Tetragonal Pb4GeSe5 from first principles

This crystal was derived from Pb4GeTe5 (I4) by replacing Te by Se.

How was it computed?
We optimised the atoms and lattice with plane-wave r2SCAN in VASP, keeping the symmetry. We then ran the hybrid HSE06 (VASP) on the result. For comparison we relaxed it with PBEsol (Quantum ESPRESSO).

Computing times, on virtual CPUs of a shared Intel Xeon server
Method | k-points | One run
r2SCAN (VASP) | 5×5×5 | not given
r2SCAN (GPAW) | 5×5×5 | 9.6 min on 8 CPUs
PBEsol (Quantum ESPRESSO) | 5×5×5 | not given
mBEEF (VASP) | 5×5×5 | not given
GLLB-SC (GPAW) | 5×5×5 | 3.1 min on 2 CPUs
HSE06 (VASP) | 3×3×3 | not given
One run is the wall time to compute the 10-atom cell from scratch, at fixed geometry with those k-points, plus any analysis of its bands, orbitals and charges, which differs between methods.

Spin-orbit coupling is left out of the properties listed below, though the crystal holds Pb.

What does the calculation predict?
Property | Method and value
Band gap (eV) | r2SCAN gives 0.84, HSE06 gives 1.00, PBEsol gives 0.43
Formation energy (eV/atom) | r2SCAN gives −0.562, PBEsol gives −0.463
Volume per atom (Å³) | r2SCAN gives 28.45, PBEsol gives 27.24
Harmonic-mean electron mass (m_e) | r2SCAN gives 0.257, PBEsol gives 0.388

In r2SCAN the gap is direct; the valence edge is mainly Se p and Pb s; the conduction edge is mainly Pb p and Se s. The tight-binding model GFN1-xTB has no result, as it failed a test of convergence.

What is known of its stability?
At 0 K, the machine-learned potential PET-MAD-S 1.6 finds it unstable, with imaginary vibration at the zone centre (down to 46i cm⁻¹).

Where are the atoms?
The crystal is tetragonal (I4). Its primitive cell in extended XYZ format, in Å:
10
Lattice="-4.8063 4.8063 3.0788 4.8063 -4.8063 3.0788 4.8063 4.8063 -3.0788" pbc="T T T"
Ge 0 0 3.256
Se 0 0 5.791
Se 2.761 0.931 3.002
Se 5.738 2.045 -0.077
Se 2.045 3.875 -0.077
Se -0.931 2.761 3.002
Pb 2.899 0.951 0.013
Pb 0.951 6.714 0.013
Pb 1.907 3.855 3.091
Pb 3.855 -1.907 3.091